Relaxed structures from a DFT study of As on O's site in CeO2 (Fm-3m)

They can include metastable forms and reference structures, such as a clean host or a free molecule. Learned potentials proposed many of the starting structures, and made any amorphous part.

A periodic cell (AsCe20O39, charge +7), relaxed in r2SCAN:
60
Lattice="-2.7188 5.4377 8.1565 8.1565 5.4377 2.7188 -8.1565 5.4377 -2.7188" pbc="T T T"
O -3.999 4.007 -1.299
O -6.804 5.022 -1.331
O -5.021 6.798 -1.317
As -6.821 6.809 -1.06
Ce -2.607 2.681 -0.071
Ce -0.105 5.518 -0.024
Ce -2.784 8.192 0.054
Ce -5.11 5.093 0.28
O -6.833 6.798 0.715
O -1.407 9.522 1.285
O -0.465 1.4 1.357
O 1.329 3.161 1.387
O -1.302 4.218 1.433
O -4.068 6.753 1.398
O 1.361 6.778 1.36
O -1.37 6.88 1.421
O -4.122 9.493 1.355
O -3.857 3.902 1.481
Ce 2.818 5.502 2.738
Ce -5.411 8.214 2.702
Ce -2.698 10.797 2.747
Ce -2.725 5.555 2.83
Ce -0.009 8.104 2.779
Ce -0.317 3.093 3.046
O 4.353 6.707 4.002
O 1.437 9.421 4.009
O -1.327 9.542 4.041
O 1.293 4.146 4.138
O -4.086 6.841 4.088
O 1.486 6.773 4.101
O -6.782 9.513 4.114
O -4.057 9.488 4.068
O -4.065 12.143 4.076
O -1.423 12.304 4.074
O -1.283 6.888 4.19
O -9.531 9.39 4.177
O -1.517 4.275 4.325
Ce -0.06 10.888 5.342
Ce -5.415 10.766 5.388
Ce 2.821 8.073 5.455
Ce -2.7 8.175 5.477
Ce -2.849 13.521 5.46
Ce 0.043 5.508 5.57
O 1.412 9.619 6.622
O 1.292 12.287 6.55
O -4.119 6.757 6.754
O 1.45 6.817 6.843
O -4.03 9.481 6.809
O 4.044 9.493 6.801
O -1.334 9.6 6.75
O -4.35 12.161 6.847
O -1.481 12.196 6.78
O -1.343 6.794 7.008
Ce 0.157 8.365 7.862
Ce 0.034 13.5 8.049
Ce 2.689 10.893 8.056
O 3.934 9.4 9.429
O 1.29 9.578 9.449
O 1.358 12.252 9.407
Ce 5.267 10.677 10.574

A periodic cell (AsCe39O77, charge +7), relaxed in r2SCAN:
117
Lattice="-8.1565 5.4377 8.1565 -8.1565 -8.1565 5.4377 8.1565 5.4377 8.1565" pbc="T T T"
O -1.446 -1.358 1.344
Ce -2.772 -0.059 2.796
O 1.352 1.402 3.14
O -3.885 -3.903 3.883
O -4.07 -1.322 4.08
O -1.34 -1.327 4.09
O -4.107 1.33 4.106
O -1.411 1.432 4.139
O -6.776 -6.795 5.003
Ce -5.087 -5.132 5.061
Ce -5.449 -0.048 5.427
Ce 2.777 2.778 5.448
Ce -2.634 -2.664 5.465
Ce -0.063 -0.05 5.516
Ce -2.818 2.678 5.53
O 1.338 1.38 6.485
O -4.024 -4.066 6.703
O -6.821 4.011 6.744
O -8.578 -6.776 6.81
As -6.794 -6.481 6.788
O -6.801 -4.717 6.767
O -6.792 -1.627 6.783
O -4.075 -1.36 6.822
O -1.349 -1.357 6.804
O -6.794 1.253 6.795
O -1.386 1.334 6.834
O -4.118 1.361 6.83
O -4.102 4.083 6.834
O -1.369 4.074 6.842
O 1.383 4.109 6.802
O 4.048 4.088 6.766
Ce -8.141 -0.014 8.142
Ce -0.001 2.738 8.109
Ce -2.662 5.372 8.101
Ce -5.388 -2.682 8.199
Ce -2.738 0 8.177
Ce -5.447 2.69 8.179
Ce -8.505 -5.113 8.506
O 1.334 1.359 9.368
O -4.097 -4.086 9.479
O -4.079 -1.376 9.517
O -9.48 -1.302 9.475
O -6.754 -1.312 9.51
O -1.355 -1.348 9.517
O -1.348 1.347 9.545
O -9.488 1.386 9.504
O -6.795 1.447 9.523
O -4.078 1.367 9.524
O -1.326 4.071 9.489
O 1.353 4.097 9.483
O 4.042 4.091 9.505
O -6.797 4.228 9.544
O -6.865 -4.028 9.55
O -4.002 4.077 9.555
O -9.701 -3.899 9.7
Ce -10.761 0.014 10.773
Ce -0.055 0.029 10.833
Ce 2.693 2.798 10.754
Ce -2.739 -2.699 10.859
Ce -5.432 0.035 10.887
Ce -8.146 2.724 10.896
Ce -2.659 2.675 10.857
Ce -0.007 5.421 10.854
Ce -8.114 -2.614 10.954
Ce -5.259 5.118 11.073
O 1.443 1.357 12.114
O -9.474 -1.354 12.232
O -1.357 -1.449 12.233
O -12.165 -1.299 12.18
O -4.073 -1.348 12.24
O -9.435 1.382 12.244
O -6.77 1.392 12.248
O -1.319 4.048 12.213
O 1.345 4.063 12.211
O -4.065 6.729 12.226
O -1.349 6.791 12.207
O 1.359 6.76 12.22
O -6.776 -1.315 12.252
O -4.036 1.313 12.253
O -1.318 1.324 12.255
O -3.981 3.94 12.329
O -6.77 4.101 12.374
Ce -2.748 0.031 13.536
Ce -0.039 2.734 13.531
Ce 0.012 8.056 13.531
Ce -5.425 -2.697 13.575
Ce -8.155 0.034 13.606
Ce -2.681 5.436 13.62
Ce -5.453 2.659 13.682
O -9.768 -1.355 14.941
O -13.165 -1.337 14.932
O -1.352 4.056 14.908
O -4.108 6.821 14.935
O -1.451 9.372 14.858
O -6.796 -1.356 14.951
O -3.833 -1.359 14.97
O -9.489 1.369 14.987
O -6.804 1.35 14.976
O -4.108 1.353 14.958
O -1.419 1.368 15.027
O -4.108 4.11 14.974
O -1.36 6.737 14.952
O -6.832 4.085 15.115
Ce -0.179 10.528 16.143
Ce -5.435 -0.024 16.326
Ce -2.804 2.8 16.293
Ce -5.441 5.44 16.309
Ce -2.781 8.09 16.294
Ce -10.843 0.046 16.362
Ce -8.152 2.688 16.371
O -4.085 4.058 17.65
O -4.094 6.77 17.603
O -9.534 1.347 17.656
O -6.792 1.334 17.658
O -4.141 1.333 17.698
O -6.79 4.065 17.995
Ce -5.378 2.636 18.996

A periodic cell (AsCe20O39, charge +7), relaxed in r2SCAN:
60
Lattice="-2.7188 5.4377 8.1565 8.1565 5.4377 2.7188 -8.1565 5.4377 -2.7188" pbc="T T T"
O -4.073 3.967 -1.32
O -4.142 6.743 -1.301
As -7.34 6.281 -1.246
Ce -2.66 2.658 -0.077
Ce -0.031 5.452 0.031
O -6.62 6.999 0.103
Ce -2.841 8.03 0.056
Ce -5.068 5.182 0.193
O -1.456 9.413 1.214
O -3.94 3.928 1.429
O -1.39 4.078 1.378
O 4.049 4.132 1.421
O 1.342 4.186 1.404
O 1.343 7.04 1.365
O -4.121 9.491 1.402
O -4.151 6.734 1.47
O -1.388 6.763 1.54
O 1.161 10.042 1.48
Ce 2.76 5.503 2.714
Ce -2.729 10.816 2.704
Ce -0.033 8.109 2.81
Ce -5.381 8.276 2.782
Ce -0.171 3.181 2.886
Ce -2.757 5.503 2.858
O 4.292 6.726 3.993
O -1.379 9.538 4.007
O 7.302 6.65 4.141
O 1.416 6.799 4.1
O -4.101 6.891 4.106
O -9.58 9.415 4.082
O -6.803 9.557 4.146
O -4.076 9.564 4.104
O 1.428 9.561 4.12
O -4.09 12.198 4.051
O -1.289 12.301 4.069
O 1.32 4.125 4.194
O -1.439 4.219 4.218
O -1.326 6.861 4.408
Ce -2.787 8.247 5.432
Ce -0.099 10.788 5.445
Ce -2.749 13.418 5.358
Ce 0.094 5.474 5.533
Ce 2.738 8.134 5.464
Ce -5.474 10.886 5.483
O 1.314 12.273 6.512
O -4.077 6.683 6.739
O 4.041 9.548 6.739
O 1.295 6.867 6.83
O -1.337 9.404 6.769
O -4.096 9.457 6.818
O 1.348 9.569 6.791
O -1.382 12.12 6.791
O -4.112 12.121 6.865
O -1.419 6.718 8.045
Ce 2.644 10.924 7.994
Ce 0.016 13.526 8.06
Ce 0.166 8.37 8.209
O 3.82 9.226 9.254
O 1.352 12.224 9.357
Ce 5.022 10.393 10.4

A periodic cell (AsCe39O77, charge +7), relaxed in r2SCAN:
117
Lattice="-8.1565 5.4377 8.1565 -8.1565 -8.1565 5.4377 8.1565 5.4377 8.1565" pbc="T T T"
O -1.421 -1.413 1.192
As 0.842 0.832 1.536
Ce -2.74 -0.048 2.745
O 1.549 1.545 2.89
O -1.295 -1.309 4.014
O -4.006 1.327 4.045
O -3.999 -4.021 4.069
O -4.018 -1.354 4.051
O -1.215 1.502 4.122
O -6.832 -6.876 5.403
Ce -5.212 -5.242 5.413
Ce -2.66 -2.691 5.434
Ce -5.406 -0.047 5.405
Ce -0.03 -0.041 5.502
Ce -2.699 2.697 5.453
Ce 2.798 2.822 5.505
O 1.374 1.39 6.503
O -1.342 -1.364 6.749
O -6.806 -4.111 6.799
O -4.02 -4.034 6.801
O -6.787 -1.393 6.779
O -4.066 -1.356 6.768
O -6.741 1.327 6.753
O -1.351 1.34 6.805
O -4.061 1.363 6.769
O -4.07 4.063 6.79
O -1.347 4.098 6.813
O 1.383 4.128 6.822
O 4.035 4.11 6.783
O -8.974 -6.95 6.907
Ce -5.45 -2.668 8.126
Ce -2.721 -0.009 8.118
Ce -5.365 2.64 8.069
Ce 0.008 2.756 8.096
Ce -8.141 0.011 8.158
Ce -8.342 -4.964 8.34
O 1.333 1.336 9.372
O -4.1 -4.084 9.482
O -4.116 -1.361 9.461
O -9.523 -1.288 9.516
O -6.798 -1.257 9.518
O -1.387 -1.349 9.455
O -4.063 1.328 9.465
O -1.34 1.355 9.497
O -6.79 1.6 9.493
O -4.077 3.998 9.533
O -1.364 4.068 9.493
O 1.356 4.059 9.498
O 4.057 4.061 9.527
O -6.833 -4.009 9.59
O -9.613 -3.887 9.616
O -9.518 1.368 9.553
O -6.949 4.607 9.661
Ce -2.828 -2.69 10.72
Ce -0.046 0.06 10.77
Ce -2.626 2.647 10.839
Ce 2.717 2.715 10.833
Ce 0.034 5.381 10.83
Ce -10.855 -0.002 10.86
Ce -5.441 0.053 10.863
Ce -8.191 2.687 10.914
Ce -8.148 -2.594 10.963
Ce -4.965 5.246 11.082
O -1.355 -1.463 12.152
O -12.324 -1.33 12.21
O -6.797 -1.296 12.241
O -4.081 -1.324 12.176
O 1.425 1.219 12.152
O -4.063 1.341 12.206
O -1.335 1.304 12.208
O -9.473 1.397 12.232
O -6.795 1.431 12.222
O -1.253 4.026 12.223
O 1.42 3.99 12.219
O -1.327 6.743 12.212
O 1.408 6.719 12.182
O -9.548 -1.329 12.256
O -3.871 3.961 12.335
O -6.643 4.217 12.338
O -4.042 6.757 12.338
Ce 0.057 7.995 13.442
Ce -2.778 0.051 13.493
Ce -10.855 -2.71 13.587
Ce -5.415 -2.701 13.588
Ce -8.135 0.023 13.618
Ce -5.452 2.704 13.646
Ce 0.041 2.705 13.555
Ce -2.6 5.409 13.675
O -1.572 9.265 14.673
O -9.484 -1.371 14.948
O -6.696 -1.365 14.936
O -3.836 -1.367 14.914
O -9.493 1.354 14.935
O -4.101 1.363 14.909
O 1.301 9.483 14.892
O -12.223 -1.385 14.989
O -1.436 1.341 14.95
O -6.79 1.358 14.95
O -1.335 4.032 14.958
O -4.093 4.114 14.973
O -1.311 6.714 14.973
O -4.087 6.806 15.005
O -6.818 4.084 15.093
Ce -0.391 10.453 15.812
Ce -10.817 -0.004 16.295
Ce -5.391 -0.023 16.282
Ce -8.152 2.674 16.336
Ce -2.789 2.8 16.295
Ce -5.448 5.43 16.312
Ce -2.81 8.042 16.34
O -9.496 1.34 17.582
O -6.753 1.285 17.634
O -4.103 4.046 17.646
O -4.077 1.331 17.652
O -4.112 6.745 17.686
O -6.819 4.024 17.986
Ce -5.338 2.619 18.96

A periodic cell (AsCe20O39, atomic moments summing to 0.8 μB), relaxed in r2SCAN:
60
Lattice="-2.7188 5.4377 8.1565 8.1565 5.4377 2.7188 -8.1565 5.4377 -2.7188" pbc="T T T"
As -6.802 6.805 -1.366
O -4.023 4.02 -1.331
Ce -2.679 2.652 -0.007
Ce 0.017 5.441 0.009
Ce -2.77 8.087 0.003
Ce -5.276 5.24 0.117
O -6.814 6.814 1.284
O -4.131 9.474 1.346
O -1.428 9.456 1.33
O -4.021 4.002 1.406
O -1.389 4.111 1.381
O 1.354 4.176 1.358
O -4.074 6.747 1.4
O -1.365 6.786 1.387
O 1.354 6.799 1.359
O 1.353 9.42 1.359
Ce 2.691 5.44 2.707
Ce -5.467 8.178 2.702
Ce 0.01 8.151 2.716
Ce -2.744 10.857 2.696
Ce -0.17 2.917 2.846
Ce -2.727 5.488 2.763
O -1.351 9.557 4.038
O 1.302 4.125 4.139
O -1.419 4.159 4.137
O -4.083 6.825 4.078
O -1.364 6.84 4.133
O 1.341 6.801 4.082
O 4.038 6.756 4.064
O 6.685 6.765 4.068
O -9.559 9.483 4.062
O -4.084 9.513 4.078
O 1.389 9.484 4.095
O -6.816 9.556 4.115
O -4.084 12.219 4.077
O -1.407 12.285 4.089
Ce 2.746 8.114 5.429
Ce -0.006 10.931 5.36
Ce -2.756 13.552 5.442
Ce -0.005 5.493 5.515
Ce -2.698 8.179 5.452
Ce -5.424 10.856 5.458
O -1.312 9.563 6.735
O 1.409 9.598 6.735
O 1.355 12.279 6.742
O -4.093 6.747 6.755
O 1.396 6.849 6.785
O -4.036 9.474 6.808
O 4.072 9.524 6.796
O -6.698 12.202 6.805
O -4.049 12.193 6.808
O -1.352 12.24 6.791
O -1.355 6.814 6.87
Ce 0.163 8.357 8.026
Ce -2.894 16.114 8.041
Ce 2.717 10.927 8.11
Ce -0.02 13.59 8.158
O 4.011 9.439 9.467
O 1.38 9.55 9.492
O 1.354 12.224 9.485

A periodic cell (AsCe20O39, charge +7), relaxed in HSE06:
60
Lattice="-2.7188 5.4377 8.1565 8.1565 5.4377 2.7188 -8.1565 5.4377 -2.7188" pbc="T T T"
O -6.799 4.953 -1.362
As -6.799 6.801 -1.361
O -3.989 4.047 -1.294
O -4.929 6.811 -1.339
Ce -2.628 2.729 -0.101
Ce -0.124 5.528 -0.021
Ce -2.811 8.165 0.094
Ce -5.189 5.154 0.247
O -6.822 6.79 0.508
O -0.512 1.372 1.331
O -1.45 9.483 1.286
O 1.359 3.211 1.355
O -1.317 4.188 1.391
O -4.077 6.756 1.411
O 1.358 6.799 1.357
O -4.129 9.501 1.368
O -3.921 3.935 1.455
O -1.364 6.849 1.494
Ce 2.843 5.529 2.734
Ce -5.404 8.226 2.709
Ce -2.713 10.811 2.75
Ce -2.725 5.502 2.816
Ce -0.018 8.072 2.839
Ce -0.25 3.007 2.965
O 4.359 6.716 3.978
O 1.394 9.411 4.034
O -1.372 9.536 4.024
O 1.497 6.751 4.079
O -4.077 6.86 4.074
O -9.551 9.411 4.117
O -6.785 9.536 4.125
O -4.079 9.519 4.075
O -4.078 12.177 4.074
O -1.414 12.28 4.076
O 1.29 4.117 4.165
O -1.458 4.226 4.232
O -1.263 6.884 4.356
Ce -0.096 10.872 5.343
Ce 2.82 8.098 5.441
Ce -2.753 8.226 5.441
Ce -5.444 10.812 5.4
Ce -2.818 13.534 5.426
Ce 0.096 5.435 5.526
O 1.263 12.322 6.514
O 1.458 9.665 6.636
O -4.081 6.757 6.74
O -1.29 9.555 6.704
O 1.413 6.844 6.792
O -4.028 9.502 6.781
O 4.078 9.519 6.794
O -1.497 12.188 6.79
O -4.358 12.154 6.89
O -1.336 6.79 7.644
Ce 0.25 8.447 7.903
Ce 0.017 13.509 8.029
Ce 2.726 10.941 8.052
O 3.92 9.372 9.413
O 1.363 12.287 9.375
O 1.318 9.626 9.478
Ce 5.187 10.591 10.621

A periodic cell (AsCe20O39, charge +6, net moment 1 μB), relaxed in HSE06:
60
Lattice="-2.7188 5.4377 8.1565 8.1565 5.4377 2.7188 -8.1565 5.4377 -2.7188" pbc="T T T"
O -4.191 6.814 -1.37
Ce -2.642 2.717 -0.088
Ce -5.284 5.196 0.022
Ce -0.067 5.475 -0.002
Ce -2.859 8.075 0.063
O -6.897 6.837 0.36
O -0.685 1.438 1.286
As 1.05 1.603 1.276
O 1.273 3.323 1.296
O -4.014 4.023 1.331
O 1.337 9.379 1.342
O -1.466 9.513 1.329
O 4.031 4.187 1.367
O 1.347 6.511 1.379
O -4.201 6.76 1.403
O -4.143 9.508 1.411
O -1.386 4.169 1.461
O -1.421 6.855 1.469
Ce -2.806 5.54 2.751
Ce 2.838 5.538 2.775
Ce 0.03 8.128 2.781
Ce -5.405 8.266 2.784
Ce -2.737 10.808 2.783
Ce -0.343 3.115 3.088
O 4.359 6.765 4.03
O -1.369 9.558 4.045
O -4.07 6.886 4.093
O 1.522 6.859 4.057
O -9.556 9.443 4.072
O -4.071 9.539 4.117
O -6.806 9.581 4.136
O 1.383 9.562 4.079
O -4.095 12.214 4.086
O -1.414 12.318 4.107
O 1.259 4.171 4.171
O -1.524 4.301 4.262
O -1.25 6.917 4.383
Ce 2.823 8.188 5.392
Ce -0.086 10.85 5.412
Ce -2.719 8.209 5.469
Ce -5.46 10.881 5.464
Ce -2.847 13.496 5.45
Ce 0.074 5.504 5.556
O 1.306 12.319 6.536
O 1.401 6.879 6.747
O -1.247 9.528 6.745
O 4.062 9.546 6.749
O 1.463 9.654 6.712
O -4.067 6.688 6.76
O -6.717 9.478 6.798
O -4.02 9.463 6.831
O -1.443 12.202 6.819
O -4.166 12.149 6.87
O -1.369 6.807 7.546
Ce 0.376 8.382 7.987
Ce -2.913 15.873 7.977
Ce 2.753 10.971 8.094
Ce -0.028 13.539 8.103
O 3.931 9.355 9.436
O 1.369 12.293 9.433

A periodic cell (AsCe20O39, charge +5), relaxed in HSE06:
60
Lattice="-2.7188 5.4377 8.1565 8.1565 5.4377 2.7188 -8.1565 5.4377 -2.7188" pbc="T T T"
O -4.167 6.773 -1.358
As -7.064 6.964 -1.156
Ce -2.633 2.699 -0.083
Ce -5.228 5.169 0.044
Ce -0.073 5.479 -0.021
Ce -2.823 8.122 0.026
O -6.907 6.846 0.594
O -3.994 4.02 1.343
O 1.386 9.394 1.342
O -1.421 9.568 1.309
O -0.665 1.432 1.399
O 1.279 3.266 1.399
O 1.34 6.517 1.381
O -4.175 6.771 1.417
O -1.418 6.887 1.367
O -4.135 9.507 1.387
O -1.376 4.201 1.47
Ce 0.027 8.151 2.727
Ce 2.825 5.515 2.768
Ce -2.799 5.597 2.756
Ce -5.414 8.266 2.778
Ce -2.716 10.809 2.775
Ce -0.387 3.163 3.113
O 4.358 6.753 4.023
O -4.083 6.865 4.127
O -1.286 6.918 4.123
O 1.517 6.871 4.06
O -9.538 9.424 4.089
O -4.058 9.523 4.083
O -6.796 9.558 4.135
O -1.336 9.578 4.071
O 1.42 9.57 4.087
O -4.085 12.203 4.076
O -1.426 12.346 4.129
O 1.251 4.184 4.157
O -1.573 4.332 4.292
Ce 2.809 8.18 5.414
Ce -5.439 10.849 5.44
Ce -0.068 10.854 5.423
Ce 0.035 5.565 5.541
Ce -2.664 8.151 5.486
Ce -2.858 13.505 5.471
O 1.315 12.285 6.553
O 1.395 9.58 6.74
O -4.088 6.701 6.822
O 1.433 6.846 6.768
O -6.696 9.445 6.814
O -4.017 9.453 6.827
O -1.284 9.543 6.795
O 4.015 9.539 6.765
O -4.155 12.163 6.825
O -1.437 12.203 6.826
O -1.323 6.779 6.879
Ce -2.809 16.007 7.938
Ce 0.244 8.255 7.962
Ce 2.707 10.911 8.104
Ce -0.017 13.535 8.101
O 1.359 12.259 9.437
O 3.979 9.411 9.46
O 1.295 9.572 9.486

A periodic cell (AsCe20O39, charge +4, net moment 1 μB), relaxed in HSE06:
60
Lattice="-2.7188 5.4377 8.1565 8.1565 5.4377 2.7188 -8.1565 5.4377 -2.7188" pbc="T T T"
O -3.973 3.968 -1.319
O -4.208 6.743 -1.322
As -7.123 6.784 -1.108
Ce -2.638 2.668 -0.082
Ce -0.011 5.452 0.03
Ce -2.816 8.091 0.028
Ce -5.195 5.129 0.084
O -6.934 6.752 0.631
O -1.425 9.513 1.285
O 1.386 9.495 1.335
O -0.708 1.348 1.41
O -4.008 3.979 1.377
O -1.418 4.145 1.415
O 1.342 4.112 1.418
O -4.168 6.744 1.436
O -1.412 6.834 1.407
O 1.335 6.801 1.368
O -4.133 9.483 1.381
Ce 2.747 5.46 2.695
Ce 0.025 8.158 2.719
Ce -2.727 10.816 2.746
Ce -2.794 5.565 2.776
Ce -5.397 8.275 2.8
Ce -0.244 3.233 2.987
O 4.357 6.734 4.01
O -9.533 9.398 4.046
O -1.342 9.602 4.046
O -4.081 6.85 4.132
O 1.474 6.821 4.083
O -4.057 9.523 4.088
O 1.412 9.523 4.114
O -4.106 12.191 4.063
O -1.421 12.373 4.093
O 1.297 4.149 4.218
O -1.507 4.309 4.22
O -1.301 6.925 4.167
O -6.793 9.586 4.171
Ce 2.756 8.148 5.444
Ce -0.077 10.865 5.41
Ce -2.806 13.48 5.413
Ce -2.684 8.152 5.487
Ce -5.444 10.864 5.467
Ce 0.034 5.572 5.571
O 1.325 12.287 6.535
O -4.114 6.68 6.815
O 1.379 6.885 6.82
O -4.018 9.437 6.829
O -1.315 9.509 6.764
O 4.011 9.528 6.76
O 1.341 9.579 6.788
O -4.155 12.153 6.824
O -1.404 12.164 6.808
O -1.354 6.76 6.939
Ce -2.835 15.968 7.888
Ce 0.12 8.314 8.077
Ce 2.691 10.886 8.094
Ce -0.025 13.544 8.116
O 3.995 9.377 9.422
O 1.329 12.205 9.4
O 1.354 9.518 9.511

A periodic cell (AsCe20O39, charge +3), relaxed in HSE06:
60
Lattice="-2.7188 5.4377 8.1565 8.1565 5.4377 2.7188 -8.1565 5.4377 -2.7188" pbc="T T T"
O -4.209 6.751 -1.325
As -7.13 6.801 -1.108
Ce -2.628 2.679 -0.071
Ce -0.002 5.464 0.021
Ce -2.815 8.085 0.022
Ce -5.248 5.134 0.057
O -6.946 6.716 0.681
O 1.409 9.403 1.326
O -1.413 9.477 1.299
O -0.768 1.302 1.422
O -4.028 3.988 1.373
O -1.419 4.137 1.381
O 1.368 4.235 1.4
O -4.162 6.749 1.429
O -1.407 6.811 1.401
O 1.335 6.816 1.366
O -4.112 9.488 1.376
Ce 2.75 5.473 2.692
Ce 0.028 8.142 2.714
Ce -2.699 10.831 2.736
Ce -2.795 5.547 2.755
Ce -5.386 8.267 2.78
Ce -0.196 3.215 2.947
O 4.353 6.746 4.016
O -9.516 9.413 4.035
O -1.342 9.602 4.048
O -4.072 6.841 4.129
O 1.471 6.815 4.084
O -4.052 9.524 4.079
O 1.399 9.497 4.115
O -4.102 12.198 4.059
O -1.417 12.366 4.101
O 1.325 4.152 4.219
O -1.488 4.3 4.188
O -1.302 6.915 4.164
O -6.782 9.587 4.163
Ce -0.057 10.873 5.39
Ce -2.786 13.502 5.404
Ce -2.683 8.147 5.487
Ce 2.75 8.145 5.451
Ce -5.443 10.873 5.461
Ce 0.03 5.563 5.566
O 1.342 12.285 6.53
O -4.111 6.691 6.819
O 1.374 6.883 6.817
O -6.686 9.414 6.829
O -4.017 9.445 6.81
O -1.315 9.513 6.759
O 4.023 9.525 6.763
O 1.348 9.581 6.794
O -4.152 12.168 6.813
O -1.393 12.176 6.803
O -1.357 6.767 6.936
Ce -2.811 15.97 7.943
Ce 0.094 8.323 8.092
Ce 2.706 10.883 8.103
Ce -0.015 13.541 8.114
O 4.015 9.387 9.431
O 1.337 12.202 9.399
O 1.367 9.511 9.513

A periodic cell (AsCe20O39, charge +2, net moment 1 μB), relaxed in HSE06:
60
Lattice="-2.7188 5.4377 8.1565 8.1565 5.4377 2.7188 -8.1565 5.4377 -2.7188" pbc="T T T"
O -3.975 4.057 -1.29
As -6.521 6.806 -1.332
O -4.742 6.823 -1.324
Ce -2.611 2.646 -0.015
Ce -0.022 5.473 0.019
Ce -2.763 8.158 0.056
Ce -5.3 5.083 0.265
O 1.356 4.188 1.312
O -4.109 9.435 1.334
O -1.414 9.492 1.291
O -1.365 4.129 1.391
O -4.017 6.693 1.369
O -6.785 6.795 1.38
O -1.33 6.824 1.36
O 1.379 6.799 1.367
O 1.371 9.423 1.367
O -3.991 3.916 1.469
Ce 2.727 5.44 2.687
Ce -5.464 8.147 2.704
Ce 0.027 8.136 2.704
Ce -2.675 10.858 2.691
Ce -0.132 2.932 2.846
Ce -2.7 5.487 2.764
O -1.34 9.577 3.997
O 1.325 4.094 4.104
O -1.384 4.154 4.122
O 4.18 6.707 4.068
O -4.082 6.806 4.062
O -1.336 6.842 4.071
O 1.416 6.761 4.096
O 6.968 6.804 4.051
O 1.378 9.417 4.124
O -9.531 9.54 4.067
O -4.077 9.504 4.069
O -6.793 9.564 4.107
O -4.035 12.179 4.081
O -1.376 12.321 4.075
Ce -0.018 10.992 5.348
Ce -2.687 8.173 5.403
Ce -5.394 10.772 5.397
Ce -2.768 13.58 5.44
Ce 0.023 5.506 5.489
Ce 2.792 8.04 5.482
O -1.324 6.867 6.742
O -1.329 9.643 6.673
O 1.429 9.654 6.699
O -4.07 6.742 6.757
O 1.438 6.865 6.83
O -4.004 9.463 6.793
O 4.093 9.492 6.842
O -4.346 12.197 6.805
O -1.472 12.293 6.805
O 1.311 12.306 6.784
Ce 0.101 8.497 7.879
Ce -2.825 16.15 8.014
Ce 2.731 10.932 8.125
Ce -0.017 13.596 8.177
O 1.409 9.542 9.453
O 4.067 9.464 9.511
O 1.374 12.242 9.508

A periodic cell (AsCe20O39, charge +1), relaxed in HSE06:
60
Lattice="-2.7188 5.4377 8.1565 8.1565 5.4377 2.7188 -8.1565 5.4377 -2.7188" pbc="T T T"
As -6.49 6.801 -1.353
O -4.001 4.05 -1.287
O -4.637 6.814 -1.331
Ce -2.615 2.651 -0.008
Ce -0.032 5.469 0.014
Ce -2.788 8.155 0.039
Ce -5.327 5.121 0.273
O 1.342 4.215 1.298
O -1.345 6.816 1.331
O -4.113 9.442 1.337
O -1.427 9.488 1.3
O -1.375 4.122 1.383
O -4.033 6.7 1.384
O 1.372 6.799 1.363
O 4.087 6.801 1.384
O 1.346 9.397 1.386
O -4.006 3.927 1.462
O -6.801 6.77 1.491
Ce 2.719 5.435 2.686
Ce -5.464 8.149 2.73
Ce 0.012 8.139 2.693
Ce -2.68 10.858 2.691
Ce -0.089 2.891 2.832
Ce -2.695 5.471 2.754
O -1.342 6.825 4.014
O -1.356 9.566 4.004
O -1.381 4.144 4.121
O 1.34 4.085 4.103
O 4.172 6.717 4.082
O -4.086 6.805 4.069
O 1.41 6.754 4.088
O 6.967 6.8 4.054
O 1.37 9.411 4.131
O -9.517 9.546 4.068
O -4.093 9.513 4.069
O -6.799 9.566 4.108
O -4.057 12.187 4.084
O -1.391 12.302 4.078
Ce -2.7 8.174 5.391
Ce -5.439 10.798 5.417
Ce -0.03 10.991 5.375
Ce -2.771 13.585 5.432
Ce 0.009 5.502 5.464
Ce 2.783 8.043 5.477
O -1.343 6.899 6.634
O -1.349 9.648 6.682
O 1.425 9.649 6.708
O -4.085 6.757 6.758
O 1.416 6.861 6.811
O -4.031 9.474 6.793
O 4.092 9.494 6.832
O -4.339 12.205 6.79
O -1.471 12.302 6.803
O 1.315 12.307 6.85
Ce 0.091 8.474 7.873
Ce -2.8 16.165 8.025
Ce 2.73 10.928 8.143
Ce -0.019 13.599 8.193
O 1.396 9.546 9.457
O 4.061 9.463 9.502

A periodic cell (AsCe20O39, net moment 1 μB), relaxed in HSE06:
60
Lattice="-2.7188 5.4377 8.1565 8.1565 5.4377 2.7188 -8.1565 5.4377 -2.7188" pbc="T T T"
As -6.794 6.789 -1.366
O -4.016 4.033 -1.312
O -4.105 6.782 -1.349
Ce -2.647 2.656 -0.006
Ce 0.008 5.447 0.013
Ce -2.795 8.094 -0.004
Ce -5.302 5.225 0.166
O -1.36 6.792 1.325
O -4.121 9.466 1.339
O -1.423 9.472 1.302
O -4.022 3.988 1.407
O -1.374 4.108 1.395
O 1.36 4.217 1.352
O -4.059 6.734 1.397
O 1.361 6.797 1.354
O 4.082 6.788 1.382
O 1.36 9.375 1.353
O -6.812 6.834 1.524
Ce 2.712 5.444 2.695
Ce -2.709 5.481 2.738
Ce -5.46 8.176 2.742
Ce 0.014 8.152 2.684
Ce -2.708 10.856 2.688
Ce -0.119 2.923 2.885
O -1.352 6.839 4.006
O -1.346 9.568 4.023
O 1.328 4.134 4.134
O -1.401 4.159 4.131
O 4.116 6.748 4.086
O -4.076 6.81 4.072
O 1.383 6.809 4.071
O 6.821 6.779 4.053
O -9.541 9.487 4.052
O -4.078 9.523 4.075
O 1.389 9.485 4.095
O -6.806 9.567 4.123
O -4.079 12.216 4.074
O -1.4 12.293 4.089
Ce 2.762 8.104 5.438
Ce -2.691 8.175 5.401
Ce -0.001 10.952 5.395
Ce -2.762 13.542 5.43
Ce 0.008 5.513 5.472
Ce -5.447 10.855 5.463
O -1.344 6.833 6.619
O -1.329 9.577 6.727
O 1.406 9.6 6.733
O -4.095 6.737 6.75
O 1.403 6.855 6.778
O -4.032 9.463 6.808
O 4.082 9.509 6.791
O -4.117 12.187 6.781
O -1.38 12.248 6.793
O 1.359 12.279 6.86
Ce 0.119 8.367 7.971
Ce -2.855 16.1 7.98
Ce 2.715 10.916 8.126
Ce -0.01 13.588 8.18
O 4.023 9.425 9.46
O 1.374 9.546 9.467
